Crystal record: PbHg4Te5 (I-4m2)

The starting structure is that of MgHg4Te5 (I-4m2), with Mg replaced by Pb.

We optimised the atoms and lattice with plane-wave HSE06 in VASP, keeping the symmetry. We then ran SCAN (VASP) on the result. For comparison we relaxed it with r2SCAN (VASP) and the machine-learned potential PET-OMat-S.

Computing times, on virtual CPUs of a shared Intel Xeon server
Method | k-points | One run
HSE06 (VASP) | 3×3×3 | 5.9 min on 12 CPUs
r2SCAN (VASP) | 6×6×6 | 2.7 min on 4 CPUs
SCAN (VASP) | 6×6×6 | 29 min on 2 CPUs
M05-2X (VASP) | 3×3×3 | 5.8 min on 16 CPUs
PET-OMat-S | n/a | under 1 s on 1 CPU
One run is the wall time to compute the 10-atom cell from scratch, at fixed geometry with those k-points, plus any analysis of its bands, orbitals and charges, which differs between methods. Semilocal runs correct the energies, forces and stresses of HSE06 (VASP) for a coarse k-mesh, and a single run's time leaves them out.

A machine-learned potential finds that this structure, once disturbed, distorts and gains at least 18 meV per atom. Spin-orbit coupling is left out of the properties listed below, though the crystal holds Hg, Pb and Te. The HSE06 k-mesh is coarse, which can put its gap about 0.05 eV off.

The crystal is tetragonal (I-4m2). Its primitive cell in POSCAR format:
PbHg4Te5
1.0
0 -4.6996 0
-4.6996 0 0
2.3498 -2.3498 -17.0797
Te Hg Pb
5 4 1
Direct
0.25 0.25 0.5
0.6555 0.8445 0.6891
0.0608 0.4392 0.8783
0.4392 0.0608 0.1217
0.8445 0.6555 0.3109
0.8917 0.1083 0.2166
0.2973 0.7027 0.4054
0.7027 0.2973 0.5946
0.1083 0.8917 0.7834
0.5 0.5 0

Hg has 4 Te at 2.85 Å.

At 0 K, PET-OMat-S finds a vibration that is very soft or unstable.

Method | Band gap (eV) | Formation energy (eV/atom) | Volume per atom (Å³)
HSE06 | 0.55 | −0.253 | 37.72
r2SCAN | 0.28 | −0.190 | 37.87
PET-OMat-S | n/a | −0.162 | 39.23
SCAN | 0.03 | n/a | n/a

In HSE06 the gap is direct.